Relaxed structures: InGa2As2Sb

Biaxial strain was applied to InGa2As2Sb in the (0001) plane. Positive strain is tensile. Indices refer to the conventional cell of the ordered crystal (P3m1). The atoms and the rest of the lattice relaxed, so that the only stress is the imposed one.

InGa2As2Sb (P3m1), +1.5% biaxial strain in the (0001) plane, relaxed in PBEsol (GPAW):
{"group": "P3m1", "cell": {"a": 4.281, "c": 10.259}, "sites": [["As", "1b", "1/3", "2/3", 0.9228], ["As", "1c", "2/3", "1/3", 0.5787], ["Ga", "1a", 0, 0, 0.9929], ["Ga", "1c", "2/3", "1/3", 0.3389], ["In", "1b", "1/3", "2/3", 0.6656], ["Sb", "1a", 0, 0, 0.2512]]}

InGa2As2Sb (P3m1), +3% biaxial strain in the (0001) plane, relaxed in PBEsol (GPAW):
{"group": "P3m1", "cell": {"a": 4.344, "c": 10.176}, "sites": [["As", "1b", "1/3", "2/3", 0.9237], ["As", "1c", "2/3", "1/3", 0.5799], ["Ga", "1a", 0, 0, 0.9919], ["Ga", "1c", "2/3", "1/3", 0.3378], ["In", "1b", "1/3", "2/3", 0.6642], ["Sb", "1a", 0, 0, 0.2525]]}

InGa2As2Sb (P3m1), +4.5% biaxial strain in the (0001) plane, relaxed in PBEsol (GPAW):
{"group": "P3m1", "cell": {"a": 4.407, "c": 10.099}, "sites": [["As", "1b", "1/3", "2/3", 0.9246], ["As", "1c", "2/3", "1/3", 0.5811], ["Ga", "1a", 0, 0, 0.9909], ["Ga", "1c", "2/3", "1/3", 0.3367], ["In", "1b", "1/3", "2/3", 0.6629], ["Sb", "1a", 0, 0, 0.2537]]}

InGa2As2Sb (P3m1), +4.5% biaxial strain in the (0001) plane, other dimensions held, relaxed in PBEsol (GPAW):
{"group": "P3m1", "cell": {"a": 4.407, "c": 10.344}, "sites": [["As", "1b", "1/3", "2/3", 0.9228], ["As", "1c", "2/3", "1/3", 0.5795], ["Ga", "1a", 0, 0, 0.9926], ["Ga", "1c", "2/3", "1/3", 0.3383], ["In", "1b", "1/3", "2/3", 0.6641], ["Sb", "1a", 0, 0, 0.2528]]}
